Ti4Ir2Si3Ge (Cm)

This crystal was derived from Ti2PdSi2 (P4/mbm) by replacing 25% of the Si by Ge in an ordered pattern, then replacing Pd by Ir, then rearranging the Ge and Si atoms into a pattern of space group Cm.

How was it computed?
The geometry is from r2SCAN (our DFT code, 500 eV cutoff) under symmetry constraints. Single-point runs followed with the hybrid HSE06 (our DFT code).

Computing times, on virtual CPUs of a shared AMD EPYC server
Method | k-points | One run
r2SCAN (our DFT code) | 5×5×5 | 2.3 min on 2 CPUs
r2SCAN (GPAW) | 5×5×5 | not given
r2SCAN+SOC (our DFT code) | 5×5×5 | 2.8 min on 6 CPUs
HSE06 (our DFT code) | 5×5×5 | 2.8 min on 8 CPUs
HSE12+SOC (our DFT code) | 5×5×5 | 14 min on 16 CPUs
One run is the wall time to compute the 20-atom cell from scratch, at fixed geometry with those k-points, plus any analysis of its bands, orbitals and charges, which differs between methods.

HSE06 tends to make a metal's bands too wide and its moments too large, so a GGA is often nearer to measurement. The density of states is a broadened average over interpolated bands, and can be 20% or more from the value at the Fermi level itself. The k-mesh alone can make changes of about 3% in the density of states, so its trend here is hardly resolved.

Where are the atoms?
The crystal is monoclinic (Cm). Its primitive cell in extended XYZ format, in Å:
20
Lattice="6.1476 -0.0244 3.92 0.0228 6.1464 3.92 -6.1476 0.0244 3.92" pbc="T T T"
Ge -3.904 5.311 5.88
Ge 0.826 2.227 1.96
Si 2.235 5.278 5.88
Si -2.259 0.817 5.88
Si -2.21 0.869 1.96
Si 0.846 2.207 5.88
Si -0.824 3.889 5.88
Si 5.276 3.911 5.88
Ti 0.995 4.067 7.824
Ti 0.995 4.067 3.936
Ti -1.026 2.06 3.945
Ti -1.026 2.06 7.815
Ti -4.076 1.012 3.933
Ti 2.072 0.988 3.907
Ti 4.1 5.114 7.843
Ti -2.048 5.139 7.837
Ir -0.008 6.081 5.88
Ir -0.057 0.015 5.88
Ir -3.004 3.043 5.88
Ir 3.063 3.049 5.88

What does the calculation predict?
Property | Method and value
Formation energy (eV/atom) | r2SCAN gives −0.899
Volume per atom (Å³) | r2SCAN gives 14.81
Density of states within 0.4 eV of E_F (states/eV per atom) | r2SCAN gives 0.49, HSE06 gives 0.31

It has no band gap in r2SCAN, and the states at the Fermi level are mainly Ti d. It has none in HSE06 or HSE12+SOC either.

What is known of its stability?
At 0 K, the machine-learned potential PET-OMat-S finds no imaginary vibration at the zone centre.